W2Mo2S5Te3 (Cm)

The starting structure is that of WS2 (R3m), with 1/2 of the W replaced by Mo and 3/8 of the S replaced by Te in one ordered arrangement.

The geometry is from PBE+D3(BJ) (VASP, 450 eV cutoff) under symmetry constraints. Values from the machine-learned potential PET-OMat-S+D3(BJ) follow a separate relaxation.

Computing times, on virtual CPUs of a shared server
Method | k-points | One run
PBE+D3(BJ) (VASP) | 7×7×7 | 4.2 min on 6 CPUs
PET-OMat-S+D3(BJ) | n/a | under 1 s on 1 CPU
One run is the wall time to compute the 12-atom cell from scratch, at fixed geometry with those k-points, plus any analysis of its bands, orbitals and charges, which differs between methods.

Spin-orbit coupling is left out of the properties listed below, though the crystal holds Te and W. The formation energy's elemental references include the S8 molecule.

Band gap (eV): PBE+D3(BJ) gives 0.97
Formation energy (eV/atom): PBE+D3(BJ) gives −0.637, PET-OMat-S+D3(BJ) gives −0.648
Volume per atom (Å³): PBE+D3(BJ) gives 20.80, PET-OMat-S+D3(BJ) gives 20.89
Bulk modulus (GPa): PET-OMat-S+D3(BJ) gives 47
Harmonic-mean hole mass (m_e): PBE+D3(BJ) gives 1.21

In PBE+D3(BJ) the gap is indirect; the valence edge is mainly Mo d and W d; the conduction edge is mainly Mo d and W d.

At 0 K, PET-OMat-S+D3(BJ) finds no imaginary vibration in a supercell of 48 atoms.

The crystal is monoclinic (Cm). Its primitive cell in extended XYZ format, in Å:
12
Lattice="0 -3.284 0 -7.9265 1.642 -0.211 -1.8064 1.642 -9.6386" pbc="T T T"
S -4.059 1.642 -8.778
S -4.754 -1.642 -2.494
S -7.24 1.642 -4.334
S -5.541 0 -6.532
S -6.19 0 -0.318
Mo -6.514 0 -2.699
Mo -3.237 0 -7.228
Te -8.987 0 -7.262
Te -2.765 0 -4.564
Te -1.224 -1.642 -1.82
W -0.022 0 -0.018
W -4.907 1.642 -4.881